Relaxed structures: NaAlO2

Films of NaAlO2 with (11-20) faces were cut to different thicknesses. Each has the bulk's composition, and bare surfaces. Indices refer to the conventional cell of the ordered crystal (R-3m). The in-plane lattice was held at the bulk's, and all atoms relaxed.

The (11-20) surface of NaAlO2 (R-3m), 4.3 Å film, relaxed in PBEsol:
12
Lattice="5.554 0.0014 0 -1.4878 4.7493 0 0 0 15.8654" pbc="T T F"
Na -0.744 2.375 6.214
O 1.455 1.119 6.472
O 2.612 3.632 6.472
Al 2.777 0.001 6.709
Na 0 0 7.933
O 3.568 1.21 7.933
Al 2.033 2.375 7.933
O 0.498 3.541 7.933
Al 2.777 0.001 9.157
O 1.455 1.119 9.394
O 2.612 3.632 9.394
Na -0.744 2.375 9.652

The (11-20) surface of NaAlO2 (R-3m), 5.7 Å film, relaxed in PBEsol:
16
Lattice="5.554 0.0014 0 -1.4878 4.7493 0 0 0 17.2981" pbc="T T F"
Na -0.744 2.375 5.979
O 1.423 0.973 6.265
O 2.643 3.778 6.265
Al 2.777 0.001 6.876
Al 2.033 2.375 7.191
O 3.49 1.424 7.717
O 0.576 3.327 7.717
Na 0 0 7.88
Na -0.744 2.375 9.418
O 1.32 0.952 9.582
O 2.746 3.798 9.582
Al 2.777 0.001 10.107
Al 2.033 2.375 10.422
O 3.387 1.403 11.033
O 0.679 3.348 11.033
Na 0 0 11.32

The (11-20) surface of NaAlO2 (R-3m), 7.2 Å film, relaxed in PBEsol:
20
Lattice="5.554 0.0014 0 -1.4878 4.7493 0 0 0 18.7309" pbc="T T F"
Na -0.744 2.375 6.149
O 1.452 1.122 6.452
O 2.615 3.628 6.452
Al 2.777 0.001 6.769
Na 0 0 7.831
Al 2.033 2.375 7.827
O 3.542 1.167 7.935
O 0.524 3.584 7.935
Al 2.777 0.001 9.365
O 1.37 1.25 9.365
Na -0.744 2.375 9.365
O 2.697 3.501 9.365
O 3.542 1.167 10.796
O 0.524 3.584 10.796
Na 0 0 10.899
Al 2.033 2.375 10.904
Al 2.777 0.001 11.962
O 1.452 1.122 12.279
O 2.615 3.628 12.279
Na -0.744 2.375 12.582

The (11-20) surface of NaAlO2 (R-3m), 8.6 Å film, relaxed in PBEsol:
24
Lattice="5.554 0.0014 0 -1.4878 4.7493 0 0 0 20.1636" pbc="T T F"
Na -0.744 2.375 6.134
O 1.46 1.117 6.438
O 2.606 3.634 6.438
Al 2.777 0.001 6.805
Na 0 0 7.794
Al 2.033 2.375 7.771
O 3.543 1.178 7.946
O 0.524 3.573 7.946
O 1.345 1.252 9.327
O 2.721 3.499 9.327
Na -0.744 2.375 9.37
Al 2.777 0.001 9.473
Al 2.033 2.375 10.691
Na 0 0 10.793
O 3.465 1.124 10.836
O 0.601 3.627 10.836
O 1.268 1.198 12.218
O 2.799 3.552 12.218
Al 2.777 0.001 12.393
Na -0.744 2.375 12.369
Al 2.033 2.375 13.359
O 3.35 1.259 13.726
O 0.716 3.492 13.726
Na 0 0 14.029
